Relaxed structures: TaBi2SbO10

Hydrostatic pressure was applied to TaBi2SbO10. The atoms and the lattice relaxed at each pressure.

TaBi2SbO10 (P4mm), at 1.5 GPa, relaxed in PBEsol (VASP):
{"group": "P4mm", "cell": {"a": 5.438, "c": 9.632}, "sites": [["Bi", "1a", 0, 0, 0.8113], ["Bi", "1b", 0.5, 0.5, 0.6981], ["O", "1a", 0, 0, 0.0212], ["O", "1b", 0.5, 0.5, 0.4827], ["O", "4d", 0.2456, 0.2456, 0.7394], ["O", "4d", 0.2505, 0.2505, 0.2543], ["Sb", "1a", 0, 0, 0.2174], ["Ta", "1b", 0.5, 0.5, 0.2943]]}

TaBi2SbO10 (P4mm), at 3 GPa, relaxed in PBEsol (VASP):
{"group": "P4mm", "cell": {"a": 5.433, "c": 9.39}, "sites": [["Bi", "1a", 0, 0, 0.8087], ["Bi", "1b", 0.5, 0.5, 0.7071], ["O", "1a", 0, 0, 0.0214], ["O", "1b", 0.5, 0.5, 0.4884], ["O", "4d", 0.2434, 0.2434, 0.7328], ["O", "4d", 0.2506, 0.2506, 0.2561], ["Sb", "1a", 0, 0, 0.2225], ["Ta", "1b", 0.5, 0.5, 0.2964]]}

TaBi2SbO10 (P4mm), at 4.5 GPa, relaxed in PBEsol (VASP):
{"group": "P4mm", "cell": {"a": 5.43, "c": 9.199}, "sites": [["Bi", "1a", 0, 0, 0.8061], ["Bi", "1b", 0.5, 0.5, 0.7144], ["O", "1a", 0, 0, 0.0215], ["O", "1b", 0.5, 0.5, 0.4924], ["O", "4d", 0.2424, 0.2424, 0.7282], ["O", "4d", 0.2506, 0.2506, 0.2573], ["Sb", "1a", 0, 0, 0.2263], ["Ta", "1b", 0.5, 0.5, 0.2975]]}
